Crystal record: Sr2NF (R-3m)

The starting structure is that of SrO (Fm-3m), with O replaced by equal parts of N and F in one ordered arrangement.

Method
The geometry is from PBE (Quantum ESPRESSO, 45 Ry cutoff) under symmetry constraints. Single-point runs followed with the hybrid HSE06 (VASP). Values from the machine-learned potential PET-MAD-S 1.6 follow a separate relaxation.

Computing times, on virtual CPUs of a shared server
Method | k-points | One run
PBE (Quantum ESPRESSO) | 9×9×9 | 84 s on 2 CPUs
HSE06 (VASP) | 5×5×5 | not given
PET-MAD-S 1.6 | n/a | under 1 s on 1 CPU
One run is the wall time to compute the 4-atom cell from scratch, at fixed geometry with those k-points, plus any analysis of its bands, orbitals and charges, which differs between methods.

Properties
Property | PBE | HSE06 | PET-MAD-S 1.6
Band gap (eV) | 1.49 | 2.50 | n/a
Formation energy (eV/atom) | −1.863 | n/a | −2.108
Volume per atom (Å³) | 19.40 | n/a | 19.06
Bulk modulus (GPa) | 54 | n/a | 57
Harmonic-mean electron mass (m_e) | 0.328 | n/a | n/a
Shear modulus (GPa) | 32 | n/a | 41
Debye temperature from elasticity (K) | 330 | n/a | 372
Highest TO phonon at Γ (cm⁻¹) | 413 | n/a | 428

In PBE the gap is indirect; the valence edge is mainly N p.

Stability
At 0 K, PBE finds no imaginary vibration at the zone centre.

Structure
The crystal is trigonal (R-3m). Its primitive cell in fractional coordinates:
a, b, c = 3.79, 3.79, 6.611 Å; α, β, γ = 90°, 106.66°, 120°
N 0 0.5 0.5
F 0 0 0
Sr 0.5199 0.7599 0.2798
Sr 0.4801 0.2401 0.7202

Sr has 3 F at 2.80 and 3 N at 2.58 Å.